Relaxed structures: Zr3Se2Te4

In Zr3Se2Te4, every Zr atom was replaced by Ti, Sn or Hf. Each began in the structure of Zr3Se2Te4, and the atoms and the lattice relaxed within its symmetry.

Zr3Se2Te4 (P-3m1), relaxed in rVV10 (our DFT code):
{"group": "P-3m1", "cell": {"a": 3.934, "c": 19.776}, "sites": [["Se", "2d", "1/3", "2/3", 0.0785], ["Te", "2d", "1/3", "2/3", 0.4203], ["Te", "2d", "1/3", "2/3", 0.7661], ["Zr", "1a", 0, 0, 0], ["Zr", "2c", 0, 0, 0.327]]}

Zr3Se2Te4 (P-3m1), relaxed in vdW-DF3-opt1 (Quantum ESPRESSO):
{"group": "P-3m1", "cell": {"a": 3.841, "c": 19.467}, "sites": [["Se", "2d", "1/3", "2/3", 0.0798], ["Te", "2d", "1/3", "2/3", 0.4223], ["Te", "2d", "1/3", "2/3", 0.7671], ["Zr", "1a", 0, 0, 0], ["Zr", "2c", 0, 0, 0.3275]]}

Zr3Se2Te4 (P-3m1), relaxed in LDA (VASP):
{"group": "P-3m1", "cell": {"a": 3.778, "c": 19.056}, "sites": [["Se", "2d", "1/3", "2/3", 0.0818], ["Te", "2d", "1/3", "2/3", 0.4242], ["Te", "2d", "1/3", "2/3", 0.7692], ["Zr", "1a", 0, 0, 0], ["Zr", "2c", 0, 0, 0.3275]]}

Zr3Se2Te4 (P-3m1), relaxed in optB88-vdW (CP2K):
{"group": "P-3m1", "cell": {"a": 3.93, "c": 20.047}, "sites": [["Se", "2d", "1/3", "2/3", 0.0766], ["Te", "2d", "1/3", "2/3", 0.4175], ["Te", "2d", "1/3", "2/3", 0.7646], ["Zr", "1a", 0, 0, 0], ["Zr", "2c", 0, 0, 0.3264]]}

Ti3Se2Te4 (P-3m1), relaxed in r2SCAN+D3(BJ) (our DFT code):
{"group": "P-3m1", "cell": {"a": 3.68, "c": 19.295}, "sites": [["Se", "2d", "1/3", "2/3", 0.0758], ["Te", "2d", "1/3", "2/3", 0.4157], ["Te", "2d", "1/3", "2/3", 0.7648], ["Ti", "1a", 0, 0, 0], ["Ti", "2c", 0, 0, 0.3254]]}

Ti3Se2Te4 (P-3m1), relaxed in HSE06+D3(BJ) (our DFT code):
{"group": "P-3m1", "cell": {"a": 3.594, "c": 18.403}, "sites": [["Se", "2d", "1/3", "2/3", 0.0802], ["Te", "2d", "1/3", "2/3", 0.4212], ["Te", "2d", "1/3", "2/3", 0.7677], ["Ti", "1a", 0, 0, 0], ["Ti", "2c", 0, 0, 0.3268]]}

Hf3Se2Te4 (P-3m1), relaxed in vdW-DF3-opt1 (Quantum ESPRESSO):
{"group": "P-3m1", "cell": {"a": 3.824, "c": 19.583}, "sites": [["Hf", "1a", 0, 0, 0], ["Hf", "2c", 0, 0, 0.328], ["Se", "2d", "1/3", "2/3", 0.0783], ["Te", "2d", "1/3", "2/3", 0.4208], ["Te", "2d", "1/3", "2/3", 0.7648]]}

Hf3Se2Te4 (P-3m1), relaxed in LDA (VASP):
{"group": "P-3m1", "cell": {"a": 3.761, "c": 19.145}, "sites": [["Hf", "1a", 0, 0, 0], ["Hf", "2c", 0, 0, 0.3274], ["Se", "2d", "1/3", "2/3", 0.0802], ["Te", "2d", "1/3", "2/3", 0.4223], ["Te", "2d", "1/3", "2/3", 0.7674]]}

Hf3Se2Te4 (P-3m1), relaxed in r2SCAN+D3(BJ) (our DFT code):
{"group": "P-3m1", "cell": {"a": 3.888, "c": 19.817}, "sites": [["Hf", "1a", 0, 0, 0], ["Hf", "2c", 0, 0, 0.3274], ["Se", "2d", "1/3", "2/3", 0.0756], ["Te", "2d", "1/3", "2/3", 0.4172], ["Te", "2d", "1/3", "2/3", 0.7625]]}

Hf3Se2Te4 (P-3m1), relaxed in HSE06+D3(BJ) (our DFT code):
{"group": "P-3m1", "cell": {"a": 3.814, "c": 18.995}, "sites": [["Hf", "1a", 0, 0, 0], ["Hf", "2c", 0, 0, 0.3282], ["Se", "2d", "1/3", "2/3", 0.0802], ["Te", "2d", "1/3", "2/3", 0.4228], ["Te", "2d", "1/3", "2/3", 0.7663]]}

Hf3Se2Te4 (P-3m1), relaxed in optB88-vdW (CP2K):
{"group": "P-3m1", "cell": {"a": 3.916, "c": 19.956}, "sites": [["Hf", "1a", 0, 0, 0], ["Hf", "2c", 0, 0, 0.3256], ["Se", "2d", "1/3", "2/3", 0.0758], ["Te", "2d", "1/3", "2/3", 0.4158], ["Te", "2d", "1/3", "2/3", 0.7643]]}

Ti3Se2Te4 (P-3m1), held on the lattice of Zr3Se2Te4, relaxed in rVV10 (our DFT code):
{"group": "P-3m1", "cell": {"a": 3.934, "c": 19.776}, "sites": [["Se", "2d", "1/3", "2/3", 0.0715], ["Te", "2d", "1/3", "2/3", 0.4116], ["Te", "2d", "1/3", "2/3", 0.7597], ["Ti", "1a", 0, 0, 0], ["Ti", "2c", 0, 0, 0.3259]]}

Ti3Se2Te4 (P-3m1), held on the lattice of Zr3Se2Te4, relaxed in r2SCAN+D3(BJ) (our DFT code):
{"group": "P-3m1", "cell": {"a": 3.908, "c": 19.716}, "sites": [["Se", "2d", "1/3", "2/3", 0.0696], ["Te", "2d", "1/3", "2/3", 0.4099], ["Te", "2d", "1/3", "2/3", 0.7579], ["Ti", "1a", 0, 0, 0], ["Ti", "2c", 0, 0, 0.3259]]}

Ti3Se2Te4 (P-3m1), held on the lattice of Zr3Se2Te4, relaxed in HSE06+D3(BJ) (our DFT code):
{"group": "P-3m1", "cell": {"a": 3.807, "c": 18.892}, "sites": [["Se", "2d", "1/3", "2/3", 0.0742], ["Te", "2d", "1/3", "2/3", 0.4165], ["Te", "2d", "1/3", "2/3", 0.7601], ["Ti", "1a", 0, 0, 0], ["Ti", "2c", 0, 0, 0.3282]]}
